Relaxed structures: HfZrCN

The amount of O in HfZrCN was varied, by putting it in place of one N atom in cells of 28 and 16 atoms. In each cell the atoms and the lattice relaxed.

O substituting for N in HfZrCN (R3m), 14.3% O, relaxed in r2SCAN (VASP):
{"group": "R3", "cell": {"a": 8.625, "c": 16.024}, "sites": [["C", "3a", 0, 0, 0.4266], ["C", "9b", 0.0472, 0.8097, 0.0928], ["C", "9b", 0.1431, 0.4289, 0.4268], ["Hf", "3a", 0, 0, 0.6791], ["Hf", "9b", 0.0466, 0.809, 0.346], ["Hf", "9b", 0.1376, 0.4237, 0.6817], ["N", "9b", 0.0485, 0.8087, 0.5975], ["N", "9b", 0.1418, 0.4268, 0.9307], ["O", "3a", 0, 0, 0.9313], ["Zr", "3a", 0, 0, 0.1777], ["Zr", "9b", 0.0469, 0.8045, 0.842], ["Zr", "9b", 0.1426, 0.429, 0.1776]]}

O substituting for N in HfZrCN (R3m), 14.3% O, relaxed in PBEsol (VASP):
{"group": "R3", "cell": {"a": 8.572, "c": 15.906}, "sites": [["C", "3a", 0, 0, 0.2874], ["C", "9b", 0.0475, 0.2378, 0.9539], ["C", "9b", 0.143, 0.7139, 0.2878], ["Hf", "3a", 0, 0, 0.0354], ["Hf", "9b", 0.0474, 0.2427, 0.6998], ["Hf", "9b", 0.1424, 0.7134, 0.0353], ["N", "9b", 0.0482, 0.2396, 0.4505], ["N", "9b", 0.1421, 0.7151, 0.7838], ["O", "3a", 0, 0, 0.7831], ["Zr", "3a", 0, 0, 0.5363], ["Zr", "9b", 0.047, 0.2377, 0.2031], ["Zr", "9b", 0.1383, 0.7138, 0.5385]]}

O substituting for N in HfZrCN (R3m), 25% O, relaxed in r2SCAN (VASP):
{"group": "R3m", "cell": {"a": 6.518, "c": 16.04}, "sites": [["C", "3a", 0, 0, 0.9977], ["C", "9b", 0.1668, 0.3337, 0.3311], ["Hf", "3a", 0, 0, 0.2509], ["Hf", "9b", 0.1698, 0.3396, 0.5863], ["N", "9b", 0.0003, 0.5002, 0.5022], ["O", "3a", 0, 0, 0.503], ["Zr", "3a", 0, 0, 0.7486], ["Zr", "9b", 0.0059, 0.503, 0.747]]}

O substituting for N in HfZrCN (R3m), 25% O, relaxed in PBEsol (VASP):
{"group": "R3m", "cell": {"a": 6.479, "c": 15.912}, "sites": [["C", "3a", 0, 0, 0.5018], ["C", "9b", 0.0003, 0.5002, 0.5019], ["Hf", "3a", 0, 0, 0.2495], ["Hf", "9b", 0.0059, 0.5029, 0.2476], ["N", "9b", 0.1668, 0.3335, 0.3314], ["O", "3a", 0, 0, 0.9973], ["Zr", "3a", 0, 0, 0.751], ["Zr", "9b", 0.1694, 0.3388, 0.0858]]}
